Relaxed structures: BeZnSi2As4

In BeZnSi2As4, one Zn atom in 4 was replaced by Ga, In or Hg. All runs used one cell of 32 atoms, in which the atoms and the lattice relaxed.

Ga substituting for Zn in BeZnSi2As4 (I-4), 1 in 4, relaxed in r2SCAN (VASP):
{"group": "I-4", "cell": {"a": 7.74, "c": 21.579}, "sites": [["As", "8g", 0.0077, 0.2537, 0.4346], ["As", "8g", 0.0079, 0.7583, 0.6845], ["As", "8g", 0.0082, 0.7539, 0.1845], ["As", "8g", 0.0084, 0.2557, 0.9354], ["Be", "8g", 0.2486, 0.7509, 0.1246], ["Ga", "2d", 0, 0.5, 0.75], ["Si", "4e", 0, 0, 0.2479], ["Si", "4f", 0, 0.5, 0.0007], ["Si", "8g", 0.2479, 0.2485, 0.1243], ["Zn", "2a", 0, 0, 0], ["Zn", "2b", 0, 0, 0.5], ["Zn", "2c", 0, 0.5, 0.25]]}

Ga substituting for Zn in BeZnSi2As4 (I-4), 1 in 4, relaxed in PBEsol (VASP):
{"group": "I-4", "cell": {"a": 7.723, "c": 21.545}, "sites": [["As", "8g", 0.0093, 0.758, 0.6842], ["As", "8g", 0.0094, 0.2526, 0.4345], ["As", "8g", 0.01, 0.7526, 0.1844], ["As", "8g", 0.01, 0.2547, 0.9353], ["Be", "8g", 0.249, 0.249, 0.8754], ["Ga", "2d", 0, 0.5, 0.75], ["Si", "4e", 0, 0, 0.2478], ["Si", "4f", 0, 0.5, 0.0008], ["Si", "8g", 0.2478, 0.2485, 0.1242], ["Zn", "2a", 0, 0, 0], ["Zn", "2b", 0, 0, 0.5], ["Zn", "2c", 0, 0.5, 0.25]]}

In substituting for Zn in BeZnSi2As4 (I-4), 1 in 4, relaxed in r2SCAN (VASP):
{"group": "I-4", "cell": {"a": 7.786, "c": 21.634}, "sites": [["As", "8g", 0.0077, 0.2544, 0.9348], ["As", "8g", 0.0078, 0.7694, 0.6805], ["As", "8g", 0.0079, 0.7536, 0.1849], ["As", "8g", 0.008, 0.257, 0.4363], ["Be", "8g", 0.2451, 0.749, 0.1234], ["In", "2d", 0, 0.5, 0.75], ["Si", "4e", 0, 0, 0.2484], ["Si", "4f", 0, 0.5, 0.5012], ["Si", "8g", 0.2453, 0.2513, 0.1233], ["Zn", "2a", 0, 0, 0], ["Zn", "2b", 0, 0, 0.5], ["Zn", "2c", 0, 0.5, 0.25]]}

In substituting for Zn in BeZnSi2As4 (I-4), 1 in 4, relaxed in PBEsol (VASP):
{"group": "I-4", "cell": {"a": 7.766, "c": 21.601}, "sites": [["As", "8g", 0.0093, 0.2533, 0.9347], ["As", "8g", 0.0094, 0.7691, 0.6802], ["As", "8g", 0.0095, 0.7523, 0.1848], ["As", "8g", 0.0096, 0.2559, 0.4362], ["Be", "8g", 0.245, 0.7491, 0.1235], ["In", "2d", 0, 0.5, 0.75], ["Si", "4e", 0, 0, 0.2483], ["Si", "4f", 0, 0.5, 0.5013], ["Si", "8g", 0.2452, 0.2513, 0.1233], ["Zn", "2a", 0, 0, 0], ["Zn", "2b", 0, 0, 0.5], ["Zn", "2c", 0, 0.5, 0.25]]}

Hg substituting for Zn in BeZnSi2As4 (I-4), 1 in 4, relaxed in r2SCAN (VASP):
{"group": "I-4", "cell": {"a": 7.78, "c": 21.678}, "sites": [["As", "8g", 0.0061, 0.2545, 0.9344], ["As", "8g", 0.0063, 0.7553, 0.1854], ["As", "8g", 0.007, 0.2583, 0.4364], ["As", "8g", 0.0082, 0.767, 0.6807], ["Be", "8g", 0.246, 0.7488, 0.1238], ["Hg", "2d", 0, 0.5, 0.75], ["Si", "4e", 0, 0, 0.2506], ["Si", "4f", 0, 0.5, 0.5017], ["Si", "8g", 0.2478, 0.748, 0.3758], ["Zn", "2a", 0, 0, 0], ["Zn", "2b", 0, 0, 0.5], ["Zn", "2c", 0, 0.5, 0.25]]}

Hg substituting for Zn in BeZnSi2As4 (I-4), 1 in 4, relaxed in PBEsol (VASP):
{"group": "I-4", "cell": {"a": 7.76, "c": 21.65}, "sites": [["As", "8g", 0.0077, 0.2533, 0.9343], ["As", "8g", 0.0079, 0.7542, 0.1853], ["As", "8g", 0.0087, 0.2572, 0.4363], ["As", "8g", 0.0102, 0.766, 0.6806], ["Be", "8g", 0.2455, 0.7488, 0.1238], ["Hg", "2d", 0, 0.5, 0.75], ["Si", "4e", 0, 0, 0.2505], ["Si", "4f", 0, 0.5, 0.5018], ["Si", "8g", 0.2478, 0.7481, 0.3757], ["Zn", "2a", 0, 0, 0], ["Zn", "2b", 0, 0, 0.5], ["Zn", "2c", 0, 0.5, 0.25]]}
